Relaxed structures: SnSi3CGe3

Films of SnSi3CGe3 with (010) faces were cut to different thicknesses. Each has the bulk's composition, and bare surfaces. Indices refer to the conventional cell of the ordered crystal (Amm2). The in-plane lattice was held at the bulk's, and all atoms relaxed.

The (010) surface of SnSi3CGe3 (Amm2), 8.2 Å film, relaxed in PBEsol:
16
Lattice="9.8004 0 0 0 3.6528 0 0 0 21.0347" pbc="T T F"
Ge 1.851 0 6.254
Si 2.637 1.826 7.523
Sn 9.452 0 7.846
Ge 7.334 1.826 8.345
C 4.046 1.826 8.785
Si 5.071 0 8.866
Ge 1.19 0 10.01
Si 2.721 1.826 10.193
Si 7.621 1.826 10.841
Ge 6.09 0 11.025
Si 0.17 0 12.169
C 8.947 1.826 12.25
Ge 2.433 1.826 12.69
Sn 4.552 0 13.189
Si 7.537 1.826 13.512
Ge 6.751 0 14.781

The (010) surface of SnSi3CGe3 (Amm2), 12.3 Å film, relaxed in PBEsol:
24
Lattice="9.8004 0 0 0 3.6528 0 0 0 25.1473" pbc="T T F"
Ge 1.851 0 6.147
Si 2.648 1.826 7.428
Sn 9.634 0 7.933
Ge 7.538 1.826 8.502
Si 5.14 0 8.698
C 4.074 1.826 8.687
Si 2.742 1.826 10.066
Ge 1.147 0 10.261
Ge 6.198 0 10.842
Si 7.672 1.826 11.036
Si 0.067 0 12.574
Sn 4.243 0 12.574
Ge 2.271 1.826 12.574
C 8.839 1.826 12.574
Si 7.672 1.826 14.111
Ge 6.198 0 14.305
Ge 1.147 0 14.886
Si 2.742 1.826 15.082
Si 5.14 0 16.45
C 4.074 1.826 16.461
Ge 7.538 1.826 16.646
Sn 9.634 0 17.214
Si 2.648 1.826 17.719
Ge 1.851 0 19.001

The (010) surface of SnSi3CGe3 (Amm2), 16.5 Å film, relaxed in PBEsol:
32
Lattice="9.8004 0 0 0 3.6528 0 0 0 29.26" pbc="T T F"
Ge 1.763 0 6.169
Si 2.675 1.826 7.365
Sn 9.529 0 7.957
C 4.183 1.826 8.531
Ge 7.471 1.826 8.595
Si 5.19 0 8.784
Si 2.786 1.826 9.84
Ge 1.206 0 10.187
Ge 6.042 0 11.046
Si 7.561 1.826 11.1
Ge 2.413 1.826 12.193
Si 0.104 0 12.431
C 8.866 1.826 12.518
Sn 4.284 0 13.095
Si 7.952 1.826 14.204
Ge 1.478 0 14.538
Ge 6.379 0 14.722
Si 3.052 1.826 15.056
Sn 9.184 0 16.165
C 3.966 1.826 16.742
Si 5.004 0 16.829
Ge 7.313 1.826 17.067
Ge 1.142 0 18.214
Si 2.66 1.826 18.16
Ge 6.106 0 19.073
Si 7.686 1.826 19.42
Si 0.29 0 20.476
Ge 2.571 1.826 20.665
C 9.083 1.826 20.729
Sn 4.629 0 21.303
Si 7.575 1.826 21.895
Ge 6.663 0 23.091

The (010) surface of SnSi3CGe3 (Amm2), 20.6 Å film, relaxed in PBEsol:
40
Lattice="9.8004 0 0 0 3.6528 0 0 0 33.3726" pbc="T T F"
Ge 1.761 0 6.182
Si 2.654 1.826 7.389
Sn 9.516 0 7.943
Ge 7.465 1.826 8.537
C 4.155 1.826 8.563
Si 5.187 0 8.764
Si 2.774 1.826 9.887
Ge 1.183 0 10.187
Ge 6.047 0 11.012
Si 7.563 1.826 11.054
Ge 2.352 1.826 12.251
Si 0.089 0 12.465
C 8.849 1.826 12.5
Sn 4.256 0 12.985
Si 7.8 1.826 14.103
Ge 1.404 0 14.633
Ge 6.345 0 14.588
Si 2.98 1.826 15.063
Si 5.081 0 16.686
Sn 9.602 0 16.686
C 4.027 1.826 16.686
Ge 7.64 1.826 16.686
Si 2.98 1.826 18.31
Ge 1.404 0 18.74
Ge 6.345 0 18.784
Si 7.8 1.826 19.27
Sn 4.256 0 20.387
Si 0.089 0 20.908
C 8.849 1.826 20.873
Ge 2.352 1.826 21.122
Si 7.563 1.826 22.318
Ge 6.047 0 22.36
Ge 1.183 0 23.186
Si 2.774 1.826 23.485
Si 5.187 0 24.608
C 4.155 1.826 24.81
Ge 7.465 1.826 24.836
Sn 9.516 0 25.429
Si 2.654 1.826 25.984
Ge 1.761 0 27.19
